Relaxed structures: Ge8Se7Te

In Ge8Se7Te, every Ge atom was replaced by Cd, Sn or Pb. Each began in the structure of Ge8Se7Te, and the atoms and the lattice relaxed within its symmetry.

Ge8Se7Te (C2/m), unstable to distortion according to a learned potential, relaxed in PBEsol (GPAW):
{"group": "C2/m", "cell": {"a": 13.716, "b": 7.91, "c": 6.864, "beta": 109.4}, "sites": [["Ge", "4i", 0.125, 0.5, 0.7532], ["Ge", "4i", 0.1277, 0, 0.7414], ["Ge", "8j", 0.1278, 0.2574, 0.2554], ["Se", "2b", 0, 0.5, 0], ["Se", "4e", 0.25, 0.25, 0], ["Se", "4h", 0, 0.2508, 0.5], ["Se", "4i", 0.2481, 0, 0.487], ["Te", "2a", 0, 0, 0]]}

Cd8Se7Te (C2/m), unstable to distortion according to a learned potential, relaxed in PBEsol (GPAW):
{"group": "C2/m", "cell": {"a": 13.855, "b": 8.023, "c": 6.956, "beta": 109.49}, "sites": [["Cd", "4i", 0.1242, 0.5, 0.7552], ["Cd", "4i", 0.128, 0, 0.7392], ["Cd", "8j", 0.1273, 0.2606, 0.255], ["Se", "2b", 0, 0.5, 0], ["Se", "4e", 0.25, 0.25, 0], ["Se", "4h", 0, 0.2541, 0.5], ["Se", "4i", 0.2495, 0.5, 0.502], ["Te", "2a", 0, 0, 0]]}

Sn8Se7Te (C2/m), relaxed in r2SCAN (VASP):
{"group": "C2/m", "cell": {"a": 14.849, "b": 8.564, "c": 7.437, "beta": 109.4}, "sites": [["Se", "2b", 0, 0.5, 0], ["Se", "4e", 0.25, 0.25, 0], ["Se", "4h", 0, 0.2495, 0.5], ["Se", "4i", 0.2472, 0, 0.4839], ["Sn", "4i", 0.1257, 0.5, 0.7554], ["Sn", "4i", 0.127, 0, 0.7392], ["Sn", "8j", 0.1278, 0.2574, 0.2553], ["Te", "2a", 0, 0, 0]]}

Sn8Se7Te (C2/m), relaxed in PBEsol (GPAW):
{"group": "C2/m", "cell": {"a": 14.658, "b": 8.452, "c": 7.336, "beta": 109.43}, "sites": [["Se", "2b", 0, 0.5, 0], ["Se", "4e", 0.25, 0.25, 0], ["Se", "4h", 0, 0.2501, 0.5], ["Se", "4i", 0.2473, 0, 0.4839], ["Sn", "4i", 0.125, 0.5, 0.7542], ["Sn", "4i", 0.1277, 0, 0.7403], ["Sn", "8j", 0.1279, 0.2582, 0.2555], ["Te", "2a", 0, 0, 0]]}

Pb8Se7Te (C2/m), relaxed in r2SCAN (VASP):
{"group": "C2/m", "cell": {"a": 15.239, "b": 8.797, "c": 7.625, "beta": 109.45}, "sites": [["Pb", "4i", 0.125, 0.5, 0.7538], ["Pb", "4i", 0.1276, 0, 0.741], ["Pb", "8j", 0.1277, 0.2579, 0.2553], ["Se", "2b", 0, 0.5, 0], ["Se", "4e", 0.25, 0.25, 0], ["Se", "4h", 0, 0.2505, 0.5], ["Se", "4i", 0.248, 0, 0.4873], ["Te", "2a", 0, 0, 0]]}

Pb8Se7Te (C2/m), relaxed in PBEsol (GPAW):
{"group": "C2/m", "cell": {"a": 15.029, "b": 8.673, "c": 7.518, "beta": 109.45}, "sites": [["Pb", "4i", 0.1248, 0.5, 0.7534], ["Pb", "4i", 0.1279, 0, 0.7412], ["Pb", "8j", 0.1277, 0.2584, 0.2554], ["Se", "2b", 0, 0.5, 0], ["Se", "4e", 0.25, 0.25, 0], ["Se", "4h", 0, 0.2504, 0.5], ["Se", "4i", 0.2477, 0, 0.4861], ["Te", "2a", 0, 0, 0]]}

Sn8Se7Te (C2/m), held on the lattice of Ge8Se7Te, relaxed in r2SCAN (VASP):
{"group": "C2/m", "cell": {"a": 13.867, "b": 8.0, "c": 6.943, "beta": 109.4}, "sites": [["Se", "2b", 0, 0.5, 0], ["Se", "4e", 0.25, 0.25, 0], ["Se", "4h", 0, 0.2503, 0.5], ["Se", "4i", 0.2465, 0, 0.479], ["Sn", "4i", 0.1244, 0.5, 0.754], ["Sn", "4i", 0.1287, 0, 0.7402], ["Sn", "8j", 0.1281, 0.2603, 0.256], ["Te", "2a", 0, 0, 0]]}

Sn8Se7Te (C2/m), held on the lattice of Ge8Se7Te, relaxed in PBEsol (GPAW):
{"group": "C2/m", "cell": {"a": 13.718, "b": 7.91, "c": 6.865, "beta": 109.4}, "sites": [["Se", "2b", 0, 0.5, 0], ["Se", "4e", 0.25, 0.25, 0], ["Se", "4h", 0, 0.2504, 0.5], ["Se", "4i", 0.2462, 0, 0.4777], ["Sn", "4i", 0.1241, 0.5, 0.7539], ["Sn", "4i", 0.1292, 0, 0.7401], ["Sn", "8j", 0.1283, 0.2615, 0.2563], ["Te", "2a", 0, 0, 0]]}
